Relaxed structures: TaWS3Se

In TaWS3Se, one Se atom in 4 was replaced by As or Sb. All runs used one cell of 24 atoms, in which the atoms and the lattice relaxed.

TaWS3Se (P3m1), relaxed in r2SCAN+D3(BJ) (VASP):
{"group": "P3m1", "cell": {"a": 3.279, "c": 12.433}, "sites": [["S", "1a", 0, 0, 0.3783], ["S", "1c", "2/3", "1/3", 0.6218], ["S", "1c", "2/3", "1/3", 0.8735], ["Se", "1a", 0, 0, 0.1217], ["Ta", "1a", 0, 0, 0.7475], ["W", "1c", "2/3", "1/3", 0.2572]]}

As substituting for Se in TaWS3Se (P3m1), 1 in 4, relaxed in r2SCAN+D3(BJ) (VASP):
{"group": "P3m1", "cell": {"a": 6.576, "c": 12.386}, "sites": [["As", "1a", 0, 0, 0.1197], ["S", "1a", 0, 0, 0.3793], ["S", "1b", "1/3", "2/3", 0.6247], ["S", "1b", "1/3", "2/3", 0.8705], ["S", "3d", 0.0021, 0.501, 0.3777], ["S", "3d", 0.3299, 0.165, 0.8745], ["S", "3d", 0.3312, 0.1656, 0.6203], ["Se", "3d", 0.5003, 0.0005, 0.1223], ["Ta", "1a", 0, 0, 0.7469], ["Ta", "3d", 0.5049, 0.0098, 0.7476], ["W", "1b", "1/3", "2/3", 0.2574], ["W", "3d", 0.3302, 0.1651, 0.2581]]}

As substituting for Se in TaWS3Se (P3m1), 1 in 4, relaxed in rev-vdW-DF2 (VASP):
{"group": "P3m1", "cell": {"a": 6.565, "c": 12.365}, "sites": [["As", "1a", 0, 0, 0.1153], ["S", "1a", 0, 0, 0.3815], ["S", "1b", "1/3", "2/3", 0.6205], ["S", "1b", "1/3", "2/3", 0.875], ["S", "3d", 0.0012, 0.5006, 0.3796], ["S", "3d", 0.3318, 0.1659, 0.8756], ["S", "3d", 0.3335, 0.1667, 0.6195], ["Se", "3d", 0.5003, 0.0005, 0.1203], ["Ta", "1a", 0, 0, 0.7469], ["Ta", "3d", 0.5008, 0.0016, 0.7479], ["W", "1b", "1/3", "2/3", 0.2578], ["W", "3d", 0.3291, 0.1646, 0.2581]]}

Sb substituting for Se in TaWS3Se (P3m1), 1 in 4, relaxed in r2SCAN+D3(BJ) (VASP):
{"group": "P3m1", "cell": {"a": 6.582, "c": 12.509}, "sites": [["S", "1a", 0, 0, 0.3808], ["S", "1b", "1/3", "2/3", 0.6179], ["S", "1b", "1/3", "2/3", 0.8734], ["S", "3d", 0.0006, 0.5003, 0.381], ["S", "3d", 0.3346, 0.1673, 0.8687], ["S", "3d", 0.3358, 0.1679, 0.6214], ["Sb", "1a", 0, 0, 0.1002], ["Se", "3d", 0.5, 0, 0.1279], ["Ta", "1a", 0, 0, 0.7444], ["Ta", "3d", 0.0087, 0.5043, 0.7454], ["W", "1b", "1/3", "2/3", 0.262], ["W", "3d", 0.3306, 0.1653, 0.2626]]}

Sb substituting for Se in TaWS3Se (P3m1), 1 in 4, relaxed in rev-vdW-DF2 (VASP):
{"group": "P3m1", "cell": {"a": 6.565, "c": 12.502}, "sites": [["S", "1a", 0, 0, 0.3833], ["S", "1b", "1/3", "2/3", 0.6193], ["S", "1b", "1/3", "2/3", 0.8733], ["S", "3d", 0.3327, 0.1664, 0.8719], ["S", "3d", 0.3341, 0.1671, 0.6194], ["S", "3d", 0.5002, 0.0005, 0.3825], ["Sb", "1a", 0, 0, 0.0949], ["Se", "3d", 0.0005, 0.5002, 0.1254], ["Ta", "1a", 0, 0, 0.7449], ["Ta", "3d", 0.0014, 0.5007, 0.7461], ["W", "1b", "1/3", "2/3", 0.2616], ["W", "3d", 0.3291, 0.1646, 0.2622]]}
